Relaxed structures: InGaTe2

In InGaTe2, one Ga atom in 8 was replaced by Mg, Ti or Co. All runs used one cell of 32 atoms, in which the atoms and the lattice relaxed.

InGaTe2 (I4/mcm), relaxed in r2SCAN0:
{"group": "I4/mcm", "cell": {"a": 8.52, "c": 6.787}, "sites": [["Ga", "4b", 0, 0.5, 0.25], ["In", "4a", 0, 0, 0.25], ["Te", "8h", 0.1671, 0.3329, 0]]}

Mg substituting for Ga in InGaTe2 (I4/mcm), 1 in 8, relaxed in r2SCAN:
{"group": "I-4m2", "cell": {"a": 11.895, "c": 13.754}, "sites": [["Ga", "2a", 0, 0, 0], ["Ga", "2b", 0, 0, 0.5], ["Ga", "2c", 0, 0.5, 0.25], ["Ga", "4e", 0, 0, 0.2487], ["Ga", "4f", 0, 0.5, 0.5008], ["In", "8g", 0.2423, 0.2423, 0.5], ["In", "8h", 0.2435, 0.2565, 0.75], ["Mg", "2d", 0, 0.5, 0.75], ["Te", "8i", 0, 0.1696, 0.3737], ["Te", "8i", 0, 0.1706, 0.8755], ["Te", "8i", 0, 0.3222, 0.6171], ["Te", "8i", 0, 0.3296, 0.125]]}

Mg substituting for Ga in InGaTe2 (I4/mcm), 1 in 8, relaxed in PBEsol:
{"group": "I-4m2", "cell": {"a": 11.55, "c": 13.539}, "sites": [["Ga", "2a", 0, 0, 0], ["Ga", "2b", 0, 0, 0.5], ["Ga", "2c", 0, 0.5, 0.25], ["Ga", "4e", 0, 0, 0.2485], ["Ga", "4f", 0, 0.5, 0.5019], ["In", "8g", 0.2465, 0.2465, 0.5], ["In", "8h", 0.2458, 0.2542, 0.75], ["Mg", "2d", 0, 0.5, 0.75], ["Te", "8i", 0, 0.1766, 0.3732], ["Te", "8i", 0, 0.1782, 0.876], ["Te", "8i", 0, 0.3148, 0.6174], ["Te", "8i", 0, 0.3224, 0.1249]]}

Mg substituting for Ga in InGaTe2 (I4/mcm), 1 in 8, relaxed in r2SCAN+rVV10:
{"group": "I-4m2", "cell": {"a": 11.728, "c": 13.683}, "sites": [["Ga", "2a", 0, 0, 0], ["Ga", "2b", 0, 0, 0.5], ["Ga", "2c", 0, 0.5, 0.25], ["Ga", "4e", 0, 0, 0.2486], ["Ga", "4f", 0, 0.5, 0.5014], ["In", "8g", 0.2444, 0.2444, 0.5], ["In", "8h", 0.2449, 0.2551, 0.75], ["Mg", "2d", 0, 0.5, 0.75], ["Te", "8i", 0, 0.1721, 0.3735], ["Te", "8i", 0, 0.1733, 0.8757], ["Te", "8i", 0, 0.3196, 0.6174], ["Te", "8i", 0, 0.327, 0.125]]}

Mg substituting for Ga in InGaTe2 (I4/mcm), 1 in 8, relaxed in HSE06:
{"group": "I-4m2", "cell": {"a": 11.825, "c": 13.752}, "sites": [["Ga", "2a", 0, 0, 0], ["Ga", "2b", 0, 0, 0.5], ["Ga", "2c", 0, 0.5, 0.25], ["Ga", "4e", 0, 0, 0.2489], ["Ga", "4f", 0, 0.5, 0.501], ["In", "8g", 0.2441, 0.2441, 0.5], ["In", "8h", 0.2443, 0.2557, 0.75], ["Mg", "2d", 0, 0.5, 0.75], ["Te", "8i", 0, 0.1704, 0.3738], ["Te", "8i", 0, 0.1715, 0.8755], ["Te", "8i", 0, 0.3214, 0.6171], ["Te", "8i", 0, 0.3288, 0.1252]]}

Ti substituting for Ga in InGaTe2 (I4/mcm), 1 in 8, relaxed in r2SCAN:
{"group": "I-4m2", "cell": {"a": 12.225, "c": 13.37}, "sites": [["Ga", "2a", 0, 0, 0], ["Ga", "2b", 0, 0, 0.5], ["Ga", "2c", 0, 0.5, 0.25], ["Ga", "4e", 0, 0, 0.2495], ["Ga", "4f", 0, 0.5, 0.5046], ["In", "8g", 0.2446, 0.2446, 0], ["In", "8h", 0.2434, 0.2566, 0.25], ["Te", "8i", 0, 0.168, 0.3736], ["Te", "8i", 0, 0.1683, 0.8764], ["Te", "8i", 0, 0.3301, 0.6286], ["Te", "8i", 0, 0.3331, 0.1223], ["Ti", "2d", 0, 0.5, 0.75]]}

Ti substituting for Ga in InGaTe2 (I4/mcm), 1 in 8, relaxed in PBEsol:
{"group": "I-4m2", "cell": {"a": 11.786, "c": 13.241}, "sites": [["Ga", "2a", 0, 0, 0], ["Ga", "2b", 0, 0, 0.5], ["Ga", "2c", 0, 0.5, 0.25], ["Ga", "4e", 0, 0, 0.249], ["Ga", "4f", 0, 0.5, 0.5049], ["In", "8g", 0.2489, 0.2489, 0], ["In", "8h", 0.2454, 0.2546, 0.25], ["Te", "8i", 0, 0.1758, 0.3736], ["Te", "8i", 0, 0.1764, 0.8767], ["Te", "8i", 0, 0.3225, 0.6295], ["Te", "8i", 0, 0.3253, 0.1216], ["Ti", "2d", 0, 0.5, 0.75]]}

Ti substituting for Ga in InGaTe2 (I4/mcm), 1 in 8, relaxed in r2SCAN+rVV10:
{"group": "I-4m2", "cell": {"a": 12.025, "c": 13.306}, "sites": [["Ga", "2a", 0, 0, 0], ["Ga", "2b", 0, 0, 0.5], ["Ga", "2c", 0, 0.5, 0.25], ["Ga", "4e", 0, 0, 0.2494], ["Ga", "4f", 0, 0.5, 0.5045], ["In", "8g", 0.2472, 0.2472, 0], ["In", "8h", 0.2446, 0.2554, 0.25], ["Te", "8i", 0, 0.1709, 0.3737], ["Te", "8i", 0, 0.1712, 0.8764], ["Te", "8i", 0, 0.327, 0.6285], ["Te", "8i", 0, 0.3303, 0.1222], ["Ti", "2d", 0, 0.5, 0.75]]}

Ti substituting for Ga in InGaTe2 (I4/mcm), 1 in 8, relaxed in HSE06:
{"group": "I-4m2", "cell": {"a": 12.211, "c": 13.335}, "sites": [["Ga", "2a", 0, 0, 0], ["Ga", "2b", 0, 0, 0.5], ["Ga", "2c", 0, 0.5, 0.25], ["Ga", "4e", 0, 0, 0.2498], ["Ga", "4f", 0, 0.5, 0.5055], ["In", "8g", 0.2462, 0.2462, 0], ["In", "8h", 0.2447, 0.2553, 0.25], ["Te", "8i", 0, 0.1682, 0.8759], ["Te", "8i", 0, 0.1684, 0.374], ["Te", "8i", 0, 0.3298, 0.6306], ["Te", "8i", 0, 0.3337, 0.1213], ["Ti", "2d", 0, 0.5, 0.75]]}

Co substituting for Ga in InGaTe2 (I4/mcm), 1 in 8, spin-polarized, relaxed in r2SCAN:
{"group": "I-4m2", "cell": {"a": 11.885, "c": 13.661}, "sites": [["Co", "2d", 0, 0.5, 0.75], ["Ga", "2a", 0, 0, 0], ["Ga", "2b", 0, 0, 0.5], ["Ga", "2c", 0, 0.5, 0.25], ["Ga", "4e", 0, 0, 0.2498], ["Ga", "4f", 0, 0.5, 0.5009], ["In", "8g", 0.2427, 0.2427, 0.5], ["In", "8h", 0.24, 0.26, 0.75], ["Te", "8i", 0, 0.1708, 0.3748], ["Te", "8i", 0, 0.1709, 0.8751], ["Te", "8i", 0, 0.3292, 0.1246], ["Te", "8i", 0, 0.3308, 0.627]]}

Co substituting for Ga in InGaTe2 (I4/mcm), 1 in 8, spin-polarized, relaxed in PBEsol:
{"group": "I-4m2", "cell": {"a": 11.553, "c": 13.39}, "sites": [["Co", "2d", 0, 0.5, 0.75], ["Ga", "2a", 0, 0, 0], ["Ga", "2b", 0, 0, 0.5], ["Ga", "2c", 0, 0.5, 0.25], ["Ga", "4e", 0, 0, 0.2497], ["Ga", "4f", 0, 0.5, 0.503], ["In", "8g", 0.2452, 0.2452, 0.5], ["In", "8h", 0.2459, 0.2541, 0.75], ["Te", "8i", 0, 0.1784, 0.8755], ["Te", "8i", 0, 0.1785, 0.3748], ["Te", "8i", 0, 0.322, 0.1244], ["Te", "8i", 0, 0.3269, 0.6317]]}

Co substituting for Ga in InGaTe2 (I4/mcm), 1 in 8, spin-polarized, relaxed in r2SCAN+rVV10:
{"group": "I-4m2", "cell": {"a": 11.71, "c": 13.592}, "sites": [["Co", "2d", 0, 0.5, 0.75], ["Ga", "2a", 0, 0, 0], ["Ga", "2b", 0, 0, 0.5], ["Ga", "2c", 0, 0.5, 0.25], ["Ga", "4e", 0, 0, 0.2496], ["Ga", "4f", 0, 0.5, 0.5016], ["In", "8g", 0.244, 0.244, 0.5], ["In", "8h", 0.2427, 0.2573, 0.75], ["Te", "8i", 0, 0.1735, 0.3747], ["Te", "8i", 0, 0.1737, 0.8753], ["Te", "8i", 0, 0.3266, 0.1246], ["Te", "8i", 0, 0.3281, 0.627]]}

Co substituting for Ga in InGaTe2 (I4/mcm), 1 in 8, spin-polarized, relaxed in HSE06:
{"group": "I-4m2", "cell": {"a": 11.821, "c": 13.676}, "sites": [["Co", "2d", 0, 0.5, 0.75], ["Ga", "2a", 0, 0, 0], ["Ga", "2b", 0, 0, 0.5], ["Ga", "2c", 0, 0.5, 0.25], ["Ga", "4e", 0, 0, 0.2495], ["Ga", "4f", 0, 0.5, 0.5014], ["In", "8g", 0.2439, 0.2439, 0.5], ["In", "8h", 0.2423, 0.2577, 0.75], ["Te", "8i", 0, 0.1713, 0.3745], ["Te", "8i", 0, 0.1717, 0.8753], ["Te", "8i", 0, 0.3276, 0.6245], ["Te", "8i", 0, 0.3286, 0.1247]]}
